Relaxed structures: InGa2Al2N5

One point defect at a time was put into InGa2Al2N5: Al vacancy (site 2 of 2); Ga vacancy (site 2 of 2). The perfect cell has 30 atoms. Its lattice was held, and the atoms relaxed.

A neutral Al vacancy (site 2 of 2) in InGa2Al2N5 (Cm), 30-atom cell, spin-polarized, relaxed in PBEsol (VASP):
29
Lattice="-1.2327 -3.2043 4.3594 1.2327 -6.4086 -4.3594 7.1455 1.6021 4.3758" pbc="T T T"
Al 5.209 -4.798 -0.852
N 1.84 -6.622 -0.597
N 1.834 -2.988 -0.602
Ga 0.064 -6.379 0.016
Ga 0.046 -3.205 0.011
N 4.862 -6.395 0.09
N 4.838 -3.202 0.096
Ga 3.064 -6.389 0.846
Ga 3.061 -3.21 0.855
N -0.24 -8.021 0.97
N -0.14 -4.796 1.1
N -0.138 -1.603 1.12
In 6.202 -6.407 1.756
In 6.196 -3.196 1.767
N 3.058 -8.018 1.875
N 2.797 -4.807 1.964
N 2.799 -1.598 1.982
Al 1.001 -4.794 2.585
Al 1.003 -1.629 2.605
N 5.819 -8.013 3.079
N 5.784 -4.803 3.069
N 5.782 -1.592 3.069
Al 3.951 -4.815 3.479
Al 3.952 -1.595 3.49
N 0.668 -3.22 3.621
Ga -1.122 -3.233 4.381
N 3.622 -3.213 4.436
Ga 1.821 -3.224 5.205
In 4.963 -3.202 6.099

A neutral Ga vacancy (site 2 of 2) in InGa2Al2N5 (Cm), 30-atom cell, spin-polarized, relaxed in PBEsol (VASP):
29
Lattice="-1.2327 -3.2043 4.3594 1.2327 -6.4086 -4.3594 7.1455 1.6021 4.3758" pbc="T T T"
Al 2.222 -4.78 -1.748
N 1.753 -6.412 -0.926
Al 5.211 -4.772 -0.876
N 1.881 -3.2 -0.737
Ga 0.096 -6.397 0.029
N 5.024 -6.415 0.009
Ga 0.07 -3.213 0.016
N 4.853 -3.195 0.093
Ga 3.062 -3.216 0.831
N -0.129 -7.997 1.099
N -0.129 -4.805 1.116
N -0.134 -1.612 1.104
In 6.212 -3.213 1.739
In 6.187 -6.397 1.755
N 2.793 -1.621 1.962
N 2.771 -8.183 2.087
N 2.77 -4.621 2.094
Al 0.981 -4.809 2.627
Al 1.003 -1.628 2.615
N 5.816 -8.001 3.078
N 5.804 -4.798 3.08
N 5.8 -1.613 3.065
Al 3.98 -4.805 3.505
Al 3.951 -1.637 3.466
N 0.649 -3.207 3.64
Ga -1.152 -3.202 4.392
N 3.617 -3.206 4.472
Ga 1.826 -3.209 5.214
In 4.973 -3.199 6.119
